Ta2Pd (I4/mmm)

This crystal was modelled from Ti2Pd (I4/mmm) by replacing Ti by Ta.

How was it computed?
r2SCAN: meta-GGA DFT (our DFT code), gave the structure
HSE06: hybrid DFT (our DFT code), relaxed for itself

Computing times, on virtual CPUs of a shared AMD EPYC server
Method | k-points | One run
r2SCAN (our DFT code) | 12×12×12 | 31 s on 1 CPU
r2SCAN+SOC (our DFT code) | 12×12×12 | 49 s on 1 CPU
HSE06 (our DFT code) | 10×10×10 | 26 s on 4 CPUs
RPA@r2SCAN (VASP) | n/a | not given
One run is the wall time to compute the 3-atom cell from scratch, at fixed geometry with those k-points, plus any analysis of its bands, orbitals and charges, which differs between methods. The RPA's time for a cell covers about twenty starts of its program, on the primitive cell and several k-meshes, which count as one run.

The cell's proportions changed by 42% as it relaxed. A machine-learned potential finds that this structure, once disturbed, distorts and gains at least 23 meV per atom. The plasma energy is the unscreened one, from the bands' slopes on the Fermi surface, which was sampled on a fine grid of its own, and not on the k-mesh. It is not the plasmon's energy, which is shifted by transitions between bands. Among metals that have been measured, Drude fits to optical data mostly come within 10% of such values for simple and noble metals. They are up to about 40% lower for transition metals and their compounds, and lower still for strongly correlated ones. The mean over directions is a root mean square. Spin-orbit coupling can matter with Ta: in tests on metals with 5d elements, it lowered the plasma energy by 5% typically and 17% at most. The product ρλ of resistivity and mean free path follows from the Fermi surface alone, which was sampled on a fine grid of its own, and not on the k-mesh. It assumes one mean free path λ for all electrons, and gives neither ρ nor λ by itself. The smaller it is, the less resistivity a thin film's or wire's surfaces add. As a guide to real films it is rough: among metals that have been measured, fits to resistivity against thickness match it for some, and are larger for most, at times tenfold. The mean over directions is a harmonic one, and can be far from the value in any one direction: here the values in the basal plane and along c differ by a factor of up to 1.5. Spin-orbit coupling can matter with Ta: in tests on W and Pt, it raised ρλ by 10 to 25%. HSE06 tends to make a metal's bands too wide and its moments too large, so a GGA is often nearer to measurement.

Where are the atoms?
The crystal is tetragonal (I4/mmm). Its primitive cell in extended XYZ format, in Å:
3
Lattice="0 -2.8118 0 -2.8118 0 0 1.4059 -1.4059 -6.3628" pbc="T T T"
Ta -1.406 -1.406 -2.063
Ta 0 -2.812 -4.3
Pd 0 0 0

What does the calculation predict?
Method | Formation energy (eV/atom) | Volume per atom (Å³) | Drude plasma energy (mean over directions), in eV | Resistivity times mean free path, ρλ (mean over directions), in 10⁻¹⁶ Ω m²
r2SCAN | −0.218 | 16.77 | 5.83 | 7.47
HSE06 | −0.286 | 16.76 | n/a | n/a

It has no band gap in r2SCAN, and the states at the Fermi level are mainly Ta d. It has none in HSE06 either. The force field EAM has no result, as it relaxes the crystal to another structure.

What is known of its stability?
At 0 K, r2SCAN finds no imaginary vibration at the zone centre, though PBEsol in our DFT code finds it unstable against strain. The RPA's numerical error is about 5 meV per atom in a crystal with a clear gap and 15 in one without, or at times three times that, so it doesn't resolve smaller differences. In RPA@r2SCAN (VASP), at the r2SCAN geometry, this crystal's formation energy from the elements is −0.224 eV/atom.